Relaxed structures: WB2

In WB2, every W atom was replaced by Cr, Mn or Nb. Each began in the structure of WB2, and the atoms and the lattice relaxed within its symmetry.

WB2 (P6/mmm), relaxed in optB88-vdW (VASP):
{"group": "P6/mmm", "cell": {"a": 3.007, "c": 3.426}, "sites": [["B", "2d", "1/3", "2/3", 0.5], ["W", "1a", 0, 0, 0]]}

WB2 (P6/mmm), relaxed in TM (VASP):
{"group": "P6/mmm", "cell": {"a": 3.011, "c": 3.327}, "sites": [["B", "2d", "1/3", "2/3", 0.5], ["W", "1a", 0, 0, 0]]}

WB2 (P6/mmm), relaxed in SCAN (VASP):
{"group": "P6/mmm", "cell": {"a": 2.982, "c": 3.374}, "sites": [["B", "2d", "1/3", "2/3", 0.5], ["W", "1a", 0, 0, 0]]}

CrB2 (P6/mmm), spin-polarized, relaxed in TM (VASP):
{"group": "P6/mmm", "cell": {"a": 2.959, "c": 3.001}, "sites": [["B", "2d", "1/3", "2/3", 0.5], ["Cr", "1a", 0, 0, 0]]}

CrB2 (P6/mmm), spin-polarized, relaxed in SCAN (VASP):
{"group": "P6/mmm", "cell": {"a": 2.977, "c": 3.061}, "sites": [["B", "2d", "1/3", "2/3", 0.5], ["Cr", "1a", 0, 0, 0]]}

CrB2 (P6/mmm), spin-polarized, relaxed in HSE06 (our DFT code):
{"group": "P6/mmm", "cell": {"a": 2.983, "c": 3.092}, "sites": [["B", "2d", "1/3", "2/3", 0.5], ["Cr", "1a", 0, 0, 0]]}

MnB2 (P6/mmm), spin-polarized, not the ground state, relaxed in TM (VASP):
{"group": "P6/mmm", "cell": {"a": 2.974, "c": 2.9}, "sites": [["B", "2d", "1/3", "2/3", 0.5], ["Mn", "1a", 0, 0, 0]]}

MnB2 (P6/mmm), spin-polarized, not the ground state, relaxed in SCAN (VASP):
{"group": "P6/mmm", "cell": {"a": 2.977, "c": 3.05}, "sites": [["B", "2d", "1/3", "2/3", 0.5], ["Mn", "1a", 0, 0, 0]]}

MnB2 (P6/mmm), spin-polarized, not the ground state, relaxed in HSE06 (our DFT code) (doubtful):
{"group": "P6/mmm", "cell": {"a": 3.029, "c": 3.376}, "sites": [["B", "2d", "1/3", "2/3", 0.5], ["Mn", "1a", 0, 0, 0]]}

NbB2 (P6/mmm), relaxed in optB88-vdW (VASP):
{"group": "P6/mmm", "cell": {"a": 3.102, "c": 3.356}, "sites": [["B", "2d", "1/3", "2/3", 0.5], ["Nb", "1a", 0, 0, 0]]}

NbB2 (P6/mmm), relaxed in TM (VASP):
{"group": "P6/mmm", "cell": {"a": 3.095, "c": 3.301}, "sites": [["B", "2d", "1/3", "2/3", 0.5], ["Nb", "1a", 0, 0, 0]]}

NbB2 (P6/mmm), relaxed in SCAN (VASP):
{"group": "P6/mmm", "cell": {"a": 3.103, "c": 3.351}, "sites": [["B", "2d", "1/3", "2/3", 0.5], ["Nb", "1a", 0, 0, 0]]}

NbB2 (P6/mmm), held on the lattice of WB2, relaxed in r2SCAN (our DFT code):
{"group": "P6/mmm", "cell": {"a": 3.007, "c": 3.35}, "sites": [["B", "2d", "1/3", "2/3", 0.5], ["Nb", "1a", 0, 0, 0]]}

NbB2 (P6/mmm), held on the lattice of WB2, relaxed in PBEsol (our DFT code):
{"group": "P6/mmm", "cell": {"a": 3.01, "c": 3.316}, "sites": [["B", "2d", "1/3", "2/3", 0.5], ["Nb", "1a", 0, 0, 0]]}

NbB2 (P6/mmm), held on the lattice of WB2, relaxed in TM (VASP):
{"group": "P6/mmm", "cell": {"a": 3.011, "c": 3.327}, "sites": [["B", "2d", "1/3", "2/3", 0.5], ["Nb", "1a", 0, 0, 0]]}

NbB2 (P6/mmm), held on the lattice of WB2, relaxed in SCAN (VASP):
{"group": "P6/mmm", "cell": {"a": 2.982, "c": 3.374}, "sites": [["B", "2d", "1/3", "2/3", 0.5], ["Nb", "1a", 0, 0, 0]]}

NbB2 (P6/mmm), held on the lattice of WB2, relaxed in HSE06 (our DFT code):
{"group": "P6/mmm", "cell": {"a": 2.998, "c": 3.344}, "sites": [["B", "2d", "1/3", "2/3", 0.5], ["Nb", "1a", 0, 0, 0]]}
